AlInC3N6 (R3c)

AlInC3N6 was derived from Ga2C3N6 (R-3c) by replacing 50% of the Ga by In in an ordered pattern, then replacing Ga by Al.

Method
We optimised the atoms and lattice with plane-wave PBEsol, keeping the symmetry. For comparison we relaxed it with the machine-learned potential MACE-MPA-0 and r2SCAN.

Computing times, on virtual CPUs of a shared Intel Xeon (Granite Rapids) server
Method | k-points | One run
PBEsol | 4×4×4 | 80 s on 1 CPU
r2SCAN | 4×4×4 | 46 s on 1 CPU
MACE-MPA-0 | n/a | under 1 s on 1 CPU
One run is the wall time to compute the 22-atom cell from scratch, at fixed geometry with those k-points, plus any analysis of its bands, orbitals and charges, which differs between methods.

The formation energy's elemental references include diamond-cubic C.

Structure
The crystal is trigonal, R3c (No. 161, hexagonal axes), with a = 5.781 Å, c = 28.064 Å. Its sites are C 18b (0.0219, 0.3173, 0.2497); N 18b (0.3016, 0.0380, 0.2075), 18b (0.3069, 0.2560, 0.1254); In 6a (0, 0, 0.3368); Al 6a (0, 0, 0.1653). Al has 6 N at 1.99 to 2.03 Å; In has 6 N at 2.21 to 2.27 Å.

Properties
Property | PBEsol | MACE-MPA-0 | r2SCAN
Band gap (eV) | 2.36 | n/a | 2.88
Formation energy (eV/atom) | −0.222 | −0.284 | −0.314
Volume per atom (Å³) | 12.31 | 12.59 | 12.27
Bulk modulus (GPa) | n/a | 102 | n/a
Harmonic-mean electron mass (m_e) | 0.943 | n/a | 0.950
Harmonic-mean hole mass (m_e) | 1.57 | n/a | 1.62
Highest TO phonon at Γ (cm⁻¹) | 2249 | 2295 | n/a

In PBEsol the gap is direct; the valence edge is mainly N p; the conduction edge is mainly C p, N p and In s.

Stability
At 0 K, PBEsol finds no imaginary vibration at the zone centre.